Crystal record: Ge6SSe5 (C2/m)

This crystal was built from Pb6SSe5 (C2/m; itself made from PbSe by substitution) by replacing Pb by Ge.

The geometry is from PBE (VASP, 500 eV cutoff) under symmetry constraints. Values from the machine-learned potential PET-OMat-S follow a separate relaxation.

Computing times, on virtual CPUs of a shared server
Method | k-points | One run
PBE (VASP) | 6×6×5 | 2.6 min on 8 CPUs
PET-OMat-S | n/a | under 1 s on 1 CPU
One run is the wall time to compute the 12-atom cell from scratch, at fixed geometry with those k-points, plus any analysis of its bands, orbitals and charges, which differs between methods.

A machine-learned potential finds that this structure, once disturbed, distorts and gains at least 27 meV per atom. The formation energy's elemental references include the S8 molecule.

data_Ge6SSe5
_symmetry_space_group_name_H-M 'C2/m'
_symmetry_Int_Tables_number 12
_cell_length_a 6.891
_cell_length_b 11.939
_cell_length_c 6.891
_cell_angle_alpha 90
_cell_angle_beta 109.49
_cell_angle_gamma 90
loop_
_atom_site_label
_atom_site_fract_x
_atom_site_fract_y
_atom_site_fract_z
S1 0 0.5 0.5
Se1 0 0.1663 0.5
Se2 0 0.3311 0
Se3 0 0 0
Ge1 0.2543 0.1633 0.2528
Ge2 0.7445 0 0.255

Ge has 1 S at 2.75 to 2.76 and 5 Se at 2.81 to 2.87 Å.

Formation energy (eV/atom): PBE gives −0.207, PET-OMat-S gives −0.199
Volume per atom (Å³): PBE gives 22.27, PET-OMat-S gives 22.33

It has no band gap in PBE.

At 0 K, PET-OMat-S finds it unstable, with imaginary vibration at the zone centre (down to 114i cm⁻¹).